Relaxed structures: InSb3S6

Shear strain was applied to InSb3S6 between [11-20] and [1-100]. The strain is the decrease of the right angle between them, in hundredths of a radian. Indices refer to the conventional cell of the ordered crystal (R3m). Only the atoms relaxed in the strained cells.

InSb3S6 (R3m), +2.25% shear strain between [11-20] and [1-100], relaxed in PBE+D3(BJ) (VASP):
10
Lattice="-1.8959 3.3281 -0.0009 -3.8678 -0.0439 -0.0009 1.9253 -1.0971 17.9351" pbc="T T T"
Sb -3.816 2.191 1.78
S -1.886 1.096 3.234
S 0.016 0.002 5.831
Sb -3.845 2.185 7.256
S -1.875 1.099 9.047
In -0.037 -0.008 10.772
S -3.863 2.183 11.983
S -1.949 1.093 14.681
Sb -0.021 -0.002 16.12
S -1.94 -1.14 17.931

InSb3S6 (R3m), +4.5% shear strain between [11-20] and [1-100], relaxed in PBE+D3(BJ) (VASP):
10
Lattice="-1.8582 3.3063 -0.0009 -3.8678 -0.0875 -0.0009 1.9128 -1.0753 17.9351" pbc="T T T"
Sb -3.764 2.155 1.78
S -1.837 1.081 3.233
S 0.031 0.01 5.825
Sb -3.824 2.131 7.252
S -1.815 1.092 9.043
In -0.08 -0.029 10.781
S -3.861 2.125 11.989
S -1.968 1.076 14.682
Sb -0.046 -0.001 16.12
S -1.95 -1.156 17.93

InSb3S6 (R3m), +6.75% shear strain between [11-20] and [1-100], relaxed in PBE+D3(BJ) (VASP):
10
Lattice="-1.8205 3.2846 -0.0009 -3.8678 -0.131 -0.0009 1.9002 -1.0536 17.9351" pbc="T T T"
Sb -3.707 2.122 1.778
S -1.785 1.068 3.23
S 0.039 0.018 5.816
Sb -3.808 2.073 7.248
S -1.761 1.087 9.037
In -0.125 -0.058 10.796
S -3.86 2.061 11.999
S -1.984 1.061 14.681
Sb -0.067 0.002 16.12
S -1.957 -1.17 17.928
